Relaxed structures: Sn2Ge2S3Se5

In a sheet of Sn2Ge2S3Se5, one Ge atom in 4 (next to 2 S and 4 Se) was replaced by Al, Ga or In. All runs used one cell of 24 atoms, in which the atoms and the in-plane lattice relaxed.

A sheet of Sn2Ge2S3Se5, relaxed in r2SCAN:
24
Lattice="7.3257 6.3404 0 -7.3257 6.3404 0 0 0 16.1566" pbc="T T F"
Se -3.663 7.488 6.54
Se 3.663 7.488 6.54
Se -1.808 4.143 6.56
Se 1.808 4.143 6.56
Se -1.808 10.483 6.56
Se 1.808 10.483 6.56
S 0 1.157 6.704
S 0 7.497 6.704
Ge -3.663 3.202 8.088
Ge 0 3.157 8.096
Ge 3.663 3.202 8.088
Sn -5.511 6.334 8.101
Sn -1.814 6.334 8.101
Sn 1.814 6.334 8.101
Sn 5.511 6.334 8.101
Ge 0 9.498 8.096
S -3.663 5.179 9.491
S 0 5.176 9.505
S 3.663 5.179 9.491
S 0 11.516 9.505
Se -1.839 2.205 9.629
Se 1.839 2.205 9.629
Se -1.839 8.545 9.629
Se 1.839 8.545 9.629

Al substituting for Ge (next to 2 S and 4 Se) in a sheet of Sn2Ge2S3Se5, 1 in 4, relaxed in r2SCAN:
24
Lattice="7.2205 6.3679 0 -7.2205 6.3679 0 0 0 16.1566" pbc="T T F"
Se -1.804 4.185 6.523
Se 1.804 4.185 6.523
Se -3.609 7.529 6.543
Se 3.609 7.529 6.543
Se -1.779 10.545 6.551
Se 1.779 10.545 6.551
S 0 1.17 6.729
S 0 7.528 6.689
Ge -3.573 3.228 8.061
Al 0 3.185 8.077
Ge 3.573 3.228 8.061
Sn -1.779 6.334 8.109
Sn 1.779 6.334 8.109
Sn -5.442 6.376 8.131
Sn 5.442 6.376 8.131
Ge 0 9.543 8.071
S -3.613 5.182 9.497
S 0 5.172 9.498
S 3.613 5.182 9.497
S 0 11.546 9.527
Se -1.807 8.577 9.632
Se 1.807 8.577 9.632
Se -1.843 2.201 9.662
Se 1.843 2.201 9.662

Al substituting for Ge (next to 2 S and 4 Se) in a sheet of Sn2Ge2S3Se5, 1 in 4, relaxed in PBEsol:
24
Lattice="7.1469 6.3141 0 -7.1469 6.3141 0 0 0 16.1566" pbc="T T F"
Se -1.779 4.15 6.509
Se 1.779 4.15 6.509
Se -3.569 7.479 6.529
Se 3.569 7.479 6.529
Se -1.765 10.458 6.533
Se 1.765 10.458 6.533
S 0 1.175 6.71
S 0 7.472 6.676
Ge -3.538 3.197 8.065
Al 0 3.155 8.083
Ge 3.538 3.197 8.065
Sn -5.385 6.321 8.13
Sn -1.762 6.279 8.116
Sn 1.762 6.279 8.116
Sn 5.385 6.321 8.13
Ge 0 9.462 8.067
S -3.578 5.125 9.514
S 0 5.11 9.519
S 3.578 5.125 9.514
S 0 11.428 9.536
Se -1.793 8.514 9.639
Se 1.793 8.514 9.639
Se -1.821 2.188 9.672
Se 1.821 2.188 9.672

Ga substituting for Ge (next to 2 S and 4 Se) in a sheet of Sn2Ge2S3Se5, 1 in 4, relaxed in r2SCAN:
24
Lattice="7.2315 6.3808 0 -7.2315 6.3808 0 0 0 16.1566" pbc="T T F"
Se -1.827 4.204 6.52
Se 1.827 4.204 6.52
Se -3.613 7.54 6.54
Se 3.613 7.54 6.54
Se -1.783 10.557 6.548
Se 1.783 10.557 6.548
S 0 1.136 6.711
S 0 7.548 6.699
Ge -3.584 3.229 8.069
Ga 0 3.185 8.08
Ge 3.584 3.229 8.069
Sn -5.446 6.381 8.116
Sn -1.784 6.358 8.114
Sn 1.784 6.358 8.114
Sn 5.446 6.381 8.116
Ge 0 9.561 8.086
S -3.62 5.197 9.494
S 0 5.223 9.512
S 3.62 5.197 9.494
S 0 11.576 9.521
Se -1.818 8.601 9.638
Se 1.818 8.601 9.638
Se -1.868 2.197 9.66
Se 1.868 2.197 9.66

Ga substituting for Ge (next to 2 S and 4 Se) in a sheet of Sn2Ge2S3Se5, 1 in 4, relaxed in PBEsol:
24
Lattice="7.1571 6.3254 0 -7.1571 6.3254 0 0 0 16.1566" pbc="T T F"
Se -1.806 4.172 6.505
Se 1.806 4.172 6.505
Se -3.573 7.487 6.528
Se 3.573 7.487 6.528
Se -1.765 10.467 6.532
Se 1.765 10.467 6.532
S 0 1.14 6.697
S 0 7.49 6.69
Ge -3.548 3.199 8.066
Ga 0 3.156 8.08
Ge 3.548 3.199 8.066
Sn -5.389 6.324 8.118
Sn -1.768 6.303 8.12
Sn 1.768 6.303 8.12
Sn 5.389 6.324 8.118
Ge 0 9.477 8.086
S -3.585 5.138 9.509
S 3.585 5.138 9.509
S 0 5.153 9.528
S 0 11.457 9.534
Se -1.805 8.534 9.648
Se 1.805 8.534 9.648
Se -1.848 2.182 9.67
Se 1.848 2.182 9.67

In substituting for Ge (next to 2 S and 4 Se) in a sheet of Sn2Ge2S3Se5, 1 in 4, relaxed in r2SCAN:
24
Lattice="7.2872 6.4337 0 -7.2872 6.4337 0 0 0 16.1566" pbc="T T F"
Se -1.934 4.292 6.492
Se 1.934 4.292 6.492
Se -3.649 7.61 6.545
Se 3.649 7.61 6.545
Se -1.793 10.621 6.551
Se 1.793 10.621 6.551
S 0 1.024 6.667
S 0 7.611 6.699
In 0 3.207 8.108
Ge -3.634 3.255 8.073
Ge 3.634 3.255 8.073
Sn -5.48 6.406 8.106
Sn -1.807 6.441 8.109
Sn 1.807 6.441 8.109
Sn 5.48 6.406 8.106
Ge 0 9.637 8.088
S -3.642 5.238 9.485
S 3.642 5.238 9.485
S 0 11.677 9.514
S 0 5.4 9.558
Se -1.828 8.693 9.632
Se 1.828 8.693 9.632
Se -1.983 2.155 9.693
Se 1.983 2.155 9.693

In substituting for Ge (next to 2 S and 4 Se) in a sheet of Sn2Ge2S3Se5, 1 in 4, relaxed in PBEsol:
24
Lattice="7.2155 6.3769 0 -7.2155 6.3769 0 0 0 16.1566" pbc="T T F"
Se -1.918 4.26 6.48
Se 1.918 4.26 6.48
Se -3.609 7.553 6.532
Se 3.609 7.553 6.532
Se -1.776 10.525 6.534
Se 1.776 10.525 6.534
S 0 1.026 6.651
S 0 7.551 6.693
Ge -3.598 3.224 8.069
In 0 3.178 8.107
Ge 3.598 3.224 8.069
Sn -5.424 6.348 8.103
Sn 5.424 6.348 8.103
Sn -1.791 6.385 8.119
Sn 1.791 6.385 8.119
Ge 0 9.552 8.091
S -3.61 5.179 9.5
S 3.61 5.179 9.5
S 0 11.558 9.522
S 0 5.336 9.577
Se -1.817 8.624 9.645
Se 1.817 8.624 9.645
Se -1.971 2.135 9.701
Se 1.971 2.135 9.701
